Relaxed structures: GaSb

The amount of Sn in strained GaSb was varied, by putting it in place of one Sb atom in cells of 32, 16 and 8 atoms. In each cell the atoms and the lattice normal to the strained plane relaxed.

GaSb (Cmc21), under -1% of biaxial strain in the (10-10) plane, relaxed in PBEsol (VASP):
{"group": "Cmc2_1", "cell": {"a": 4.264, "b": 7.511, "c": 7.026}, "sites": [["Ga", "4a", 0, 0.3335, 0.0002], ["Sb", "4a", 0, 0.3351, 0.6249]]}

Sn substituting for Sb in GaSb (Cmc21), under -1% of biaxial strain in the (10-10) plane, 6.25% Sn, relaxed in PBEsol (VASP):
32
Lattice="0 7.026 -7.4983 0 7.0268 7.499 8.5289 7.0264 0.0004" pbc="T T T"
Sb 6.41 11.435 -6.258
Sb 0 7.914 -4.977
Ga 4.275 10.531 -5
Sb 0 4.415 -2.523
Ga 0 7.049 -2.48
Ga 4.279 7.031 -2.505
Sb 0 11.418 -2.495
Sb 4.265 11.417 -2.511
Ga 4.25 14.058 -2.505
Ga 2.122 3.504 -1.259
Ga 6.407 10.531 -1.259
Sb 2.153 7.899 -1.236
Sb 6.413 7.895 -1.229
Ga 2.134 10.533 -1.243
Sb 6.376 14.925 -1.235
Ga 6.395 17.56 -1.242
Sb 2.145 4.393 1.224
Sb 2.119 11.435 1.241
Sb 6.384 11.42 1.225
Ga 2.087 7.027 1.252
Ga 6.386 7.038 1.256
Ga 2.143 14.064 1.257
Ga 6.442 14.054 1.252
Ga 0 3.524 2.505
Sn 0 7.906 2.524
Sb 4.241 7.899 2.503
Ga 0 10.494 2.508
Ga 4.254 10.532 2.498
Sb 4.287 14.926 2.504
Ga 0 7.032 4.965
Sb 4.264 11.417 4.987
Sb 2.116 7.895 6.269

Sn substituting for Sb in GaSb (Cmc21), under -1% of biaxial strain in the (10-10) plane, 12.5% Sn, relaxed in PBEsol (VASP):
16
Lattice="-4.2644 -7.0264 -0.0008 4.2644 -7.0264 -0.0008 4.2644 0.0008 7.5059" pbc="T T T"
Sb 2.148 -9.646 1.236
Sb 2.116 -2.62 1.237
Ga -2.085 -7.015 1.258
Ga 2.085 -7.015 1.258
Ga 0 -10.543 2.494
Sb 4.264 -6.159 2.489
Sn 0 -6.132 2.531
Ga 0 -3.542 2.514
Sb 4.264 -9.626 4.984
Ga 0 -7.048 4.954
Ga 4.264 -6.981 5.007
Sb 4.264 -2.658 5.004
Ga 2.15 -10.55 6.26
Sb 2.1 -6.163 6.274
Sb 6.429 -6.163 6.274
Ga 2.115 -3.524 6.26

Sn substituting for Sb in GaSb (Cmc21), under -1% of biaxial strain in the (10-10) plane, 25% Sn, relaxed in PBEsol (VASP):
8
Lattice="4.2644 0 0 -2.1322 0.0005 -3.7409 0 14.0528 -0.0017" pbc="T T T"
Ga 0 0.002 -2.497
Sb 0 4.396 -2.504
Ga 0 7.01 -2.501
Sb 0 11.432 -2.505
Sb 2.132 0.875 -1.237
Ga 2.132 3.503 -1.246
Sn 2.132 7.929 -1.234
Ga 2.132 10.53 -1.246
